Computed properties of W2Mo3C5 (P-6m2)

The starting structure is that of MoC (P-6m2), with 2/5 of the Mo replaced by W in one ordered arrangement.

We optimised the atoms and lattice with plane-wave PBE in GPAW, keeping the symmetry. For comparison we relaxed it with the machine-learned potential PET-OMat-S.

Computing times, on virtual CPUs of a shared server
Method | k-points | One run
PBE (GPAW) | 12×12×2 | 2.5 min on 2 CPUs
rSCAN (VASP) | 12×12×2 | not given
PET-OMat-S | n/a | under 1 s on 1 CPU
One run is the wall time to compute the 10-atom cell from scratch, at fixed geometry with those k-points, plus any analysis of its bands, orbitals and charges, which differs between methods.

The density of states is a broadened average over interpolated bands, and can be 20% or more from the value at the Fermi level itself. The formation energy's elemental references include diamond-cubic C.

The crystal is hexagonal (P-6m2). Its primitive cell in extended XYZ format, in Å:
10
Lattice="2.9176 0 0 -1.4588 2.5268 0 0 0 14.1658" pbc="T T T"
C 0 1.685 12.75
C 0 1.685 1.416
C 0 1.685 4.255
C 0 1.685 7.083
C 0 1.685 9.911
Mo 0 0 0
Mo 0 0 5.672
Mo 0 0 8.494
W 0 0 11.33
W 0 0 2.836

Formation energy (eV/atom): PBE gives −0.202, PET-OMat-S gives −0.202
Volume per atom (Å³): PBE gives 10.44, PET-OMat-S gives 10.47
Bulk modulus (GPa): PET-OMat-S gives 358
Density of states at E_F (states/eV per atom): PBE gives 0.20

It has no band gap in PBE, and the states at the Fermi level are mainly Mo d and W d.

At 0 K, PET-OMat-S finds no imaginary vibration in a supercell of 40 atoms.